Relaxed structures: OsOCl2

In OsOCl2, a fraction x of the Cl atoms was replaced by Br. Every composition used one cell of 8 atoms with 4 of these sites, and the atoms and the lattice relaxed.

OsOCl2 (Immm), relaxed in r2SCAN+D3(BJ) (VASP) (doubtful):
{"group": "Immm", "cell": {"a": 3.595, "b": 3.701, "c": 11.055}, "sites": [["Cl", "4j", 0, 0.5, 0.3572], ["O", "2d", 0, 0.5, 0], ["Os", "2a", 0, 0, 0]]}

OsOCl2 (Immm), relaxed in rev-vdW-DF2 (VASP):
{"group": "Immm", "cell": {"a": 3.618, "b": 3.721, "c": 10.943}, "sites": [["Cl", "4j", 0, 0.5, 0.3557], ["O", "2d", 0, 0.5, 0], ["Os", "2a", 0, 0, 0]]}

OsOCl2 (Immm), relaxed in LDA (SIESTA):
{"group": "Immm", "cell": {"a": 3.569, "b": 3.659, "c": 10.237}, "sites": [["Cl", "4j", 0, 0.5, 0.3483], ["O", "2d", 0, 0.5, 0], ["Os", "2a", 0, 0, 0]]}

Os2O2BrCl3 (C2), relaxed in rev-vdW-DF2 (VASP):
{"group": "C2", "cell": {"a": 5.22, "b": 11.235, "c": 5.224, "beta": 90.95}, "sites": [["Br", "2b", 0, 0.9021, 0.5], ["Cl", "2a", 0, 0.1058, 0], ["Cl", "2a", 0, 0.3878, 0], ["Cl", "2b", 0, 0.6106, 0.5], ["O", "2a", 0, 0.7481, 0], ["O", "2b", 0, 0.2481, 0.5], ["Os", "4c", 0.248, 0.2487, 0.2479]]}

Os2O2BrCl3 (C2), relaxed in LDA (SIESTA):
{"group": "C2", "cell": {"a": 5.142, "b": 10.514, "c": 5.147, "beta": 90.72}, "sites": [["Br", "2a", 0, 0.4097, 0], ["Cl", "2a", 0, 0.1037, 0], ["Cl", "2b", 0, 0.5987, 0.5], ["Cl", "2b", 0, 0.895, 0.5], ["O", "2a", 0, 0.7481, 0], ["O", "2b", 0, 0.2479, 0.5], ["Os", "4c", 0.2477, 0.7485, 0.7476]]}

OsOBrCl (C2/c), relaxed in rev-vdW-DF2 (VASP):
{"group": "C2/c", "cell": {"a": 5.239, "b": 11.571, "c": 5.265, "beta": 90.36}, "sites": [["Br", "4e", 0, 0.4012, 0.25], ["Cl", "4e", 0, 0.1174, 0.25], ["O", "4e", 0, 0.25, 0.75], ["Os", "4d", 0.25, 0.25, 0.5]]}

OsOBrCl (C2/c), relaxed in LDA (SIESTA):
{"group": "C2/c", "cell": {"a": 5.153, "b": 10.835, "c": 5.197, "beta": 90.09}, "sites": [["Br", "4e", 0, 0.4085, 0.25], ["Cl", "4e", 0, 0.1107, 0.25], ["O", "4e", 0, 0.2499, 0.75], ["Os", "4d", 0.25, 0.25, 0.5]]}

Os2O2Br3Cl (C2), relaxed in rev-vdW-DF2 (VASP):
{"group": "C2", "cell": {"a": 5.29, "b": 11.67, "c": 5.293, "beta": 90.4}, "sites": [["Br", "2a", 0, 0.6076, 0], ["Br", "2a", 0, 0.8983, 0], ["Br", "2b", 0, 0.103, 0.5], ["Cl", "2b", 0, 0.3849, 0.5], ["O", "2a", 0, 0.2519, 0], ["O", "2b", 0, 0.7518, 0.5], ["Os", "4c", 0.2477, 0.2513, 0.2523]]}

Os2O2Br3Cl (C2), relaxed in LDA (SIESTA):
{"group": "C2", "cell": {"a": 5.211, "b": 10.955, "c": 5.217, "beta": 90.7}, "sites": [["Br", "2a", 0, 0.5959, 0], ["Br", "2b", 0, 0.1008, 0.5], ["Br", "2b", 0, 0.4049, 0.5], ["Cl", "2a", 0, 0.8913, 0], ["O", "2a", 0, 0.2519, 0], ["O", "2b", 0, 0.752, 0.5], ["Os", "4c", 0.2473, 0.7515, 0.7527]]}

OsOBr2 (Immm), relaxed in r2SCAN+D3(BJ) (VASP):
{"group": "Immm", "cell": {"a": 3.714, "b": 3.771, "c": 11.971}, "sites": [["Br", "4j", 0, 0.5, 0.1417], ["O", "2b", 0, 0.5, 0.5], ["Os", "2a", 0, 0, 0]]}

OsOBr2 (Immm), relaxed in rev-vdW-DF2 (VASP):
{"group": "Immm", "cell": {"a": 3.732, "b": 3.804, "c": 11.806}, "sites": [["Br", "4j", 0, 0.5, 0.1438], ["O", "2b", 0, 0.5, 0.5], ["Os", "2a", 0, 0, 0]]}

OsOBr2 (Immm), relaxed in LDA (SIESTA):
{"group": "Immm", "cell": {"a": 3.667, "b": 3.76, "c": 11.102}, "sites": [["Br", "4j", 0, 0.5, 0.1504], ["O", "2b", 0, 0.5, 0.5], ["Os", "2a", 0, 0, 0]]}
